Computed properties of BaZrGeO5 (C2/c)

The starting structure is a calculated one from the Alexandria database (agm005063648).

Structure relaxed by r2SCAN in the program VASP. Also run on that structure: the hybrid HSE06 (VASP). Relaxed separately: PBEsol (VASP).

Computing times, on virtual CPUs of a shared AMD EPYC server
Method | k-points | One run
r2SCAN (VASP) | 5×5×4 | 4.4 min on 12 CPUs
PBEsol (VASP) | 5×5×4 | 2.6 min on 8 CPUs
r2SCAN+rVV10 (VASP) | 5×5×4 | 10 min on 4 CPUs
HLE17 (VASP) | 5×5×4 | 43 min on 4 CPUs
HSE06 (VASP) | 3×3×2 | 12 min on 16 CPUs
N12-SX (VASP) | 3×3×2 | 11 min on 16 CPUs
HSE06+BSE (VASP) | 4×4×3 | 25 min on 16 CPUs
One run is the wall time to compute the 16-atom cell from scratch, at fixed geometry with those k-points, plus any analysis of its bands, orbitals and charges, which differs between methods. The time of a method with +BSE in its name includes its semilocal bands and screening, but not the run whose gap it borrows.

Optical values are for the mean permittivity over polarisations, from direct transitions, broadened by 0.1 eV or more, and lack excitons, local fields and phonons. They have a k-mesh of their own (8×8×6), which can leave them a few per cent off. For HSE06 they come from the transitions of r2SCAN, all moved by the difference between the direct gaps, which can jump by a few tenths of an eV where that gap changes its k-point or its bands. The onset of absorption is not the band gap. In tests on known crystals, it was typically 23% too low in PBEsol and 8% too low in r2SCAN, but 9% too high with the hybrid HSE06. In tests on transparent crystals, the index at 589 nm was typically 11% too high in PBEsol and 6% too high in r2SCAN, and 3 or 4% off with the hybrid HSE06.

Property | r2SCAN | HSE06 | PBEsol
Band gap (eV) | 4.16 | 5.34 | 3.53
Formation energy (eV/atom) | −3.000 | n/a | −2.825
Volume per atom (Å³) | 15.06 | n/a | 14.87
Onset of strong absorption (10 per μm), in eV | 5.25 | 6.37 | 4.71
Reflectance at 589 nm (%) | 10.7 | 9.3 | 12.6
Refractive index at 589 nm | 1.97 | 1.87 | 2.10

In r2SCAN the gap is direct; the valence edge is mainly O p; the conduction edge is mainly Zr d and Ge s. Excitons were added by the Bethe-Salpeter equation (HSE06+BSE, in VASP), on r2SCAN bands moved rigidly to the gap of HSE06. In tests, such excitons' binding energies lay 10 to 90% above those of published calculations. The ions are held still. In a polar crystal their screening weakens the real binding, at times severalfold if it is well under 1 eV. The equation's k-mesh and limited bands can put its refractive index 5% off, or 10% near the absorption edge. HSE06's gap is often 1 to 3 eV too narrow in a wide-gap crystal, and about 1 eV in a thin film, which puts the excitons too low by as much, and an index up to 15% too high. In HSE06+BSE, the lowest direct exciton's binding energy is 0.76 eV and the mean refractive index at 589 nm is 1.99. The binding energy counts from the smallest direct gap, and that exciton is dark or weak.

At 0 K, the machine-learned potential MACE-MPA-0 finds no imaginary vibration in a supercell of 64 atoms.

The crystal is monoclinic (C2/c). Its primitive cell in fractional coordinates:
a, b, c = 5.988, 5.988, 7.642 Å; α, β, γ = 103.76°, 103.76°, 106.6°
O 0.9337 0.0663 0.75
O 0.0663 0.9337 0.25
O 0.8848 0.2985 0.1115
O 0.1152 0.7015 0.8885
O 0.7015 0.1152 0.3885
O 0.2985 0.8848 0.6115
O 0.7653 0.6157 0.4058
O 0.2347 0.3843 0.5942
O 0.3843 0.2347 0.0942
O 0.6157 0.7653 0.9058
Ge 0.313 0.687 0.75
Ge 0.687 0.313 0.25
Zr 0 0 0.5
Zr 0 0 0
Ba 0.668 0.332 0.75
Ba 0.332 0.668 0.25

Ba has 7 O at 2.55 to 2.84 Å; Zr has 6 O at 2.01 to 2.16 Å; Ge has 4 O at 1.77 Å.